Hexagonal V2CoNiSi2 from first principles

This crystal was derived from VNiSi (Pnma) by relaxing it anew from a structure of space group P63/mmc, then making a 1 + 1 superlattice of Ni and Co (0001) planes.

Method
r2SCAN: meta-GGA DFT (our DFT code), gave the structure
HSE06: hybrid DFT (our DFT code), at the r2SCAN geometry
PBEsol: plane-wave DFT (VASP), relaxed for itself

Computing times, on virtual CPUs of a shared AMD EPYC server
Method | k-points | One run
r2SCAN (our DFT code) | 11×11×7 | 40 s on 1 CPU
r2SCAN (VASP) | 11×11×7 | not given
PBEsol (VASP) | 11×11×7 | not given
rSCAN (VASP) | 11×11×7 | not given
HSE06 (our DFT code) | 10×10×7 | 54 s on 6 CPUs
RPA@r2SCAN (VASP) | n/a | not given
One run is the wall time to compute the 6-atom cell from scratch, at fixed geometry with those k-points, plus any analysis of its bands, orbitals and charges, which differs between methods. The RPA's time for a cell covers about twenty starts of its program, on the primitive cell and several k-meshes, which count as one run.

The properties listed below are for a state with no moment on Co or Ni. HSE06 tends to make a metal's bands too wide and its moments too large, so a GGA is often nearer to measurement. The density of states is a broadened average over interpolated bands, and can be 20% or more from the value at the Fermi level itself.

Structure
data_V2CoNiSi2
_symmetry_space_group_name_H-M 'P-6m2'
_symmetry_Int_Tables_number 187
_cell_length_a 3.976
_cell_length_b 3.976
_cell_length_c 5.124
_cell_angle_alpha 90
_cell_angle_beta 90
_cell_angle_gamma 120
loop_
_atom_site_label
_atom_site_fract_x
_atom_site_fract_y
_atom_site_fract_z
Si1 0.6667 0.3333 0.5
Si2 0.3333 0.6667 0
V1 0 0 0.2484
Co1 0.6667 0.3333 0
Ni1 0.3333 0.6667 0.5

Stability
At 0 K, the machine-learned potential PET-OMat-S finds no imaginary vibration in a supercell of 48 atoms. The RPA's numerical error is about 5 meV per atom in a crystal with a clear gap and 15 in one without, or at times three times that, so it doesn't resolve smaller differences. Its formation energies count from magnetic elements whose own energies can be 0.1 to 0.2 eV per atom off. In RPA@r2SCAN (VASP), at the r2SCAN geometry, this crystal's formation energy from the elements is −0.432 eV/atom.

Properties
Property | r2SCAN | HSE06 | PBEsol
Formation energy (eV/atom) | −0.468 | n/a | −0.568
Volume per atom (Å³) | 11.70 | n/a | 11.59
Density of states within 0.4 eV of E_F (states/eV per atom) | 0.91 | 0.45 | 1.00

It has no band gap in r2SCAN. It has none in HSE06 either.